Relaxed structures: SnGeSeTe

In SnGeSeTe, every Ge atom was replaced by Zn, Cd or Pb. Each began in the structure of SnGeSeTe, and the atoms and the lattice relaxed within its symmetry.

SnGeSeTe (Pm), relaxed in MS1 (VASP):
{"group": "Pm", "cell": {"a": 4.22, "b": 4.221, "c": 6.229, "beta": 90.17}, "sites": [["Ge", "1a", 0.9778, 0, 0.0393], ["Se", "1a", 0.9797, 0, 0.452], ["Sn", "1b", 0.4769, 0.5, 0.4874], ["Te", "1b", 0.4817, 0.5, 0.9793]]}

SnGeSeTe (Pm), relaxed in LDA (SIESTA):
{"group": "Pm", "cell": {"a": 4.188, "b": 4.189, "c": 6.117, "beta": 90.15}, "sites": [["Ge", "1a", 0.0192, 0, 0.0303], ["Se", "1a", 0.022, 0, 0.4567], ["Sn", "1b", 0.5196, 0.5, 0.4922], ["Te", "1b", 0.5232, 0.5, 0.9788]]}

SnZnSeTe (Pm), relaxed in MS1 (VASP):
{"group": "Pm", "cell": {"a": 4.482, "b": 4.241, "c": 6.451, "beta": 100.16}, "sites": [["Se", "1a", 0.1234, 0, 0.4471], ["Sn", "1b", 0.5451, 0.5, 0.4747], ["Te", "1b", 0.564, 0.5, 0.9444], ["Zn", "1a", 0.8515, 0, 0.0918]]}

SnZnSeTe (Pm), relaxed in r2SCAN (our DFT code):
{"group": "Pm", "cell": {"a": 4.549, "b": 4.231, "c": 6.572, "beta": 102.49}, "sites": [["Se", "1a", 0.1304, 0, 0.444], ["Sn", "1b", 0.5398, 0.5, 0.4817], ["Te", "1b", 0.5612, 0.5, 0.9405], ["Zn", "1a", 0.8526, 0, 0.0918]]}

SnZnSeTe (Pm), relaxed in HSE06 (our DFT code):
{"group": "Pm", "cell": {"a": 4.549, "b": 4.239, "c": 6.573, "beta": 102.23}, "sites": [["Se", "1a", 0.1291, 0, 0.4463], ["Sn", "1b", 0.5384, 0.5, 0.4808], ["Te", "1b", 0.5617, 0.5, 0.9392], ["Zn", "1a", 0.8548, 0, 0.0917]]}

SnCdSeTe (P4mm), unstable to distortion according to a learned potential, relaxed in PBEsol (our DFT code):
{"group": "P4mm", "cell": {"a": 4.163, "c": 6.219}, "sites": [["Cd", "1b", 0.5, 0.5, 0.0356], ["Se", "1b", 0.5, 0.5, 0.4765], ["Sn", "1a", 0, 0, 0.4835], ["Te", "1a", 0, 0, 0.9624]]}

SnCdSeTe (started in P4mm), unstable to distortion according to a learned potential, relaxed in LDA (SIESTA):
{"group": "Pm", "cell": {"a": 4.148, "b": 4.149, "c": 6.066, "beta": 90.02}, "sites": [["Cd", "1a", 0.0201, 0, 0.0248], ["Se", "1a", 0.0214, 0, 0.4848], ["Sn", "1b", 0.5219, 0.5, 0.4794], ["Te", "1b", 0.5205, 0.5, 0.969]]}

SnCdSeTe (Pm), held on the lattice of SnGeSeTe, relaxed in MS1 (VASP):
{"group": "Pm", "cell": {"a": 4.23, "b": 4.208, "c": 6.239, "beta": 91.44}, "sites": [["Cd", "1a", 0.019, 0, 0.0323], ["Se", "1a", 0.0388, 0, 0.4755], ["Sn", "1b", 0.5039, 0.5, 0.4853], ["Te", "1b", 0.5223, 0.5, 0.9649]]}

SnCdSeTe (Pm), held on the lattice of SnGeSeTe, relaxed in r2SCAN (our DFT code):
{"group": "Pm", "cell": {"a": 4.41, "b": 4.201, "c": 6.318, "beta": 93.67}, "sites": [["Cd", "1a", 0.0061, 0, 0.037], ["Se", "1a", 0.0651, 0, 0.4703], ["Sn", "1b", 0.4898, 0.5, 0.4887], ["Te", "1b", 0.523, 0.5, 0.962]]}

SnCdSeTe (Pm), held on the lattice of SnGeSeTe, relaxed in HSE06 (our DFT code):
{"group": "Pm", "cell": {"a": 4.422, "b": 4.197, "c": 6.448, "beta": 93.4}, "sites": [["Cd", "1a", 0.984, 0, 0.0502], ["Se", "1a", 0.0767, 0, 0.4658], ["Sn", "1b", 0.5014, 0.5, 0.4889], ["Te", "1b", 0.5219, 0.5, 0.9532]]}
